Relaxed structures: Sc2GeSe

In Sc2GeSe, a fraction x of the Sc atoms was replaced by Al. Every composition used one cell of 8 atoms with 4 of these sites, and the atoms and the lattice relaxed.

Sc2GeSe (P4/mmm), relaxed in r2SCAN (VASP):
{"group": "P4/mmm", "cell": {"a": 3.89, "c": 5.474}, "sites": [["Ge", "1b", 0, 0, 0.5], ["Sc", "1a", 0, 0, 0], ["Sc", "1d", 0.5, 0.5, 0.5], ["Se", "1c", 0.5, 0.5, 0]]}

Sc2GeSe (started in P4/mmm), relaxed in PBEsol (GPAW):
{"group": "Pmmm", "cell": {"a": 3.835, "b": 3.837, "c": 5.407}, "sites": [["Ge", "1c", 0, 0, 0.5], ["Sc", "1a", 0, 0, 0], ["Sc", "1h", 0.5, 0.5, 0.5], ["Se", "1f", 0.5, 0.5, 0]]}

Sc2GeSe (P4/mmm), relaxed in optB88-vdW (VASP):
{"group": "P4/mmm", "cell": {"a": 3.89, "c": 5.479}, "sites": [["Ge", "1d", 0.5, 0.5, 0.5], ["Sc", "1b", 0, 0, 0.5], ["Sc", "1c", 0.5, 0.5, 0], ["Se", "1a", 0, 0, 0]]}

Sc2GeSe (P4/mmm), relaxed in TPSS (VASP):
{"group": "P4/mmm", "cell": {"a": 3.882, "c": 5.472}, "sites": [["Ge", "1d", 0.5, 0.5, 0.5], ["Sc", "1b", 0, 0, 0.5], ["Sc", "1c", 0.5, 0.5, 0], ["Se", "1a", 0, 0, 0]]}

Sc2GeSe (P4/mmm), relaxed in TM (VASP):
{"group": "P4/mmm", "cell": {"a": 3.858, "c": 5.438}, "sites": [["Ge", "1d", 0.5, 0.5, 0.5], ["Sc", "1b", 0, 0, 0.5], ["Sc", "1c", 0.5, 0.5, 0], ["Se", "1a", 0, 0, 0]]}

Sc3AlGe2Se2 (I4/mmm), relaxed in PBEsol (GPAW):
{"group": "I4/mmm", "cell": {"a": 5.489, "c": 10.542}, "sites": [["Al", "2b", 0, 0, 0.5], ["Ge", "4e", 0, 0, 0.2566], ["Sc", "2a", 0, 0, 0], ["Sc", "4d", 0, 0.5, 0.25], ["Se", "4c", 0, 0.5, 0]]}

ScAlGeSe (I-4m2), relaxed in PBEsol (GPAW):
{"group": "I-4m2", "cell": {"a": 5.44, "c": 10.682}, "sites": [["Al", "2b", 0, 0, 0.5], ["Al", "2d", 0, 0.5, 0.75], ["Ge", "4e", 0, 0, 0.255], ["Sc", "2a", 0, 0, 0], ["Sc", "2c", 0, 0.5, 0.25], ["Se", "4f", 0, 0.5, 0.5018]]}

ScAlGeSe (I-4m2), relaxed in optB88-vdW (VASP):
{"group": "I-4m2", "cell": {"a": 5.532, "c": 10.837}, "sites": [["Al", "2b", 0, 0, 0.5], ["Al", "2d", 0, 0.5, 0.75], ["Ge", "4e", 0, 0, 0.2551], ["Sc", "2a", 0, 0, 0], ["Sc", "2c", 0, 0.5, 0.25], ["Se", "4f", 0, 0.5, 0.5005]]}

ScAlGeSe (I-4m2), relaxed in TPSS (VASP):
{"group": "I-4m2", "cell": {"a": 5.499, "c": 10.745}, "sites": [["Al", "2b", 0, 0, 0.5], ["Al", "2d", 0, 0.5, 0.75], ["Ge", "4e", 0, 0, 0.2563], ["Sc", "2a", 0, 0, 0], ["Sc", "2c", 0, 0.5, 0.25], ["Se", "4f", 0, 0.5, 0.5024]]}

ScAlGeSe (I-4m2), relaxed in TM (VASP):
{"group": "I-4m2", "cell": {"a": 5.45, "c": 10.641}, "sites": [["Al", "2b", 0, 0, 0.5], ["Al", "2d", 0, 0.5, 0.75], ["Ge", "4e", 0, 0, 0.2594], ["Sc", "2a", 0, 0, 0], ["Sc", "2c", 0, 0.5, 0.25], ["Se", "4f", 0, 0.5, 0.5037]]}

ScAl3Ge2Se2 (I4/mmm), relaxed in PBEsol (GPAW):
{"group": "I4/mmm", "cell": {"a": 5.408, "c": 10.631}, "sites": [["Al", "2b", 0, 0, 0.5], ["Al", "4d", 0, 0.5, 0.25], ["Ge", "4c", 0, 0.5, 0], ["Sc", "2a", 0, 0, 0], ["Se", "4e", 0, 0, 0.2545]]}

Al2GeSe (Pmmm), relaxed in r2SCAN (VASP):
{"group": "Pmmm", "cell": {"a": 3.599, "b": 3.978, "c": 5.281}, "sites": [["Al", "1a", 0, 0, 0], ["Al", "1h", 0.5, 0.5, 0.5], ["Ge", "1c", 0, 0, 0.5], ["Se", "1f", 0.5, 0.5, 0]]}

Al2GeSe (Pmmm), relaxed in PBEsol (GPAW):
{"group": "Pmmm", "cell": {"a": 3.557, "b": 4.0, "c": 5.277}, "sites": [["Al", "1a", 0, 0, 0], ["Al", "1h", 0.5, 0.5, 0.5], ["Ge", "1c", 0, 0, 0.5], ["Se", "1f", 0.5, 0.5, 0]]}

Al2GeSe (Pmmm), relaxed in optB88-vdW (VASP):
{"group": "Pmmm", "cell": {"a": 3.669, "b": 4.015, "c": 5.358}, "sites": [["Al", "1a", 0, 0, 0], ["Al", "1h", 0.5, 0.5, 0.5], ["Ge", "1c", 0, 0, 0.5], ["Se", "1f", 0.5, 0.5, 0]]}

Al2GeSe (Pmmm), relaxed in TM (VASP):
{"group": "Pmmm", "cell": {"a": 3.47, "b": 4.03, "c": 5.218}, "sites": [["Al", "1a", 0, 0, 0], ["Al", "1h", 0.5, 0.5, 0.5], ["Ge", "1c", 0, 0, 0.5], ["Se", "1f", 0.5, 0.5, 0]]}
